Relaxed structures: NaRhO2

Films of NaRhO2 with (11-20) faces were cut to different thicknesses. Each has the bulk's composition, and bare surfaces. The in-plane lattice was held at the bulk's, and all atoms relaxed.

The (11-20) surface of NaRhO2 (R-3m), 4.7 Å film, relaxed in PBEsol (Quantum ESPRESSO):
12
Lattice="5.3862 0.0003 0 -1.8084 5.0937 0 0 0 16.122" pbc="T T F"
Na -0.904 2.547 6.289
O 1.252 1.296 6.622
O 2.325 3.798 6.622
Rh 2.693 0 6.669
Na 0 0 8.061
O 3.441 1.359 8.061
Rh 1.789 2.547 8.061
O 0.137 3.735 8.061
Rh 2.693 0 9.453
O 1.252 1.296 9.5
O 2.325 3.798 9.5
Na -0.904 2.547 9.833

The (11-20) surface of NaRhO2 (R-3m), 6.2 Å film, relaxed in PBEsol (Quantum ESPRESSO):
16
Lattice="5.3862 0.0003 0 -1.8084 5.0937 0 0 0 17.683" pbc="T T F"
Na -0.904 2.547 6.342
Rh 2.693 0 6.592
O 1.203 1.314 6.608
O 2.375 3.78 6.608
Na 0 0 8.007
O 3.313 1.247 8.048
Rh 1.789 2.547 8.031
O 0.265 3.847 8.048
O 1.169 1.3 9.635
O 2.409 3.794 9.635
Rh 2.693 0 9.652
Na -0.904 2.547 9.676
O 3.279 1.233 11.075
Rh 1.789 2.547 11.091
O 0.299 3.861 11.075
Na 0 0 11.341

The (11-20) surface of NaRhO2 (R-3m), 7.8 Å film, relaxed in PBEsol (Quantum ESPRESSO):
20
Lattice="5.3862 0.0003 0 -1.8084 5.0937 0 0 0 19.244" pbc="T T F"
Na -0.904 2.547 6.357
Rh 2.693 0 6.567
O 1.207 1.304 6.624
O 2.371 3.79 6.624
Na 0 0 8.029
Rh 1.789 2.547 8.034
O 3.316 1.223 8.098
O 0.262 3.871 8.098
Rh 2.693 0 9.622
O 1.145 1.34 9.622
Na -0.904 2.547 9.622
O 2.433 3.754 9.622
O 3.316 1.223 11.146
O 0.262 3.871 11.146
Na 0 0 11.215
Rh 1.789 2.547 11.21
O 1.207 1.304 12.62
O 2.371 3.79 12.62
Rh 2.693 0 12.677
Na -0.904 2.547 12.887

The (11-20) surface of NaRhO2 (R-3m), 9.4 Å film, relaxed in PBEsol (Quantum ESPRESSO):
24
Lattice="5.3862 0.0003 0 -1.8084 5.0937 0 0 0 20.8051" pbc="T T F"
Na -0.904 2.547 6.342
Rh 2.693 0 6.573
O 1.201 1.308 6.622
O 2.377 3.786 6.622
Na 0 0 8.024
Rh 1.789 2.547 8.033
O 3.312 1.225 8.084
O 0.266 3.869 8.084
Rh 2.693 0 9.628
O 1.15 1.351 9.641
Na -0.904 2.547 9.63
O 2.428 3.743 9.641
Na 0 0 11.175
O 3.332 1.196 11.164
Rh 1.789 2.547 11.177
O 0.246 3.898 11.164
O 1.17 1.322 12.721
O 2.408 3.772 12.721
Rh 2.693 0 12.772
Na -0.904 2.547 12.782
O 3.281 1.239 14.183
Rh 1.789 2.547 14.232
O 0.297 3.855 14.183
Na 0 0 14.464
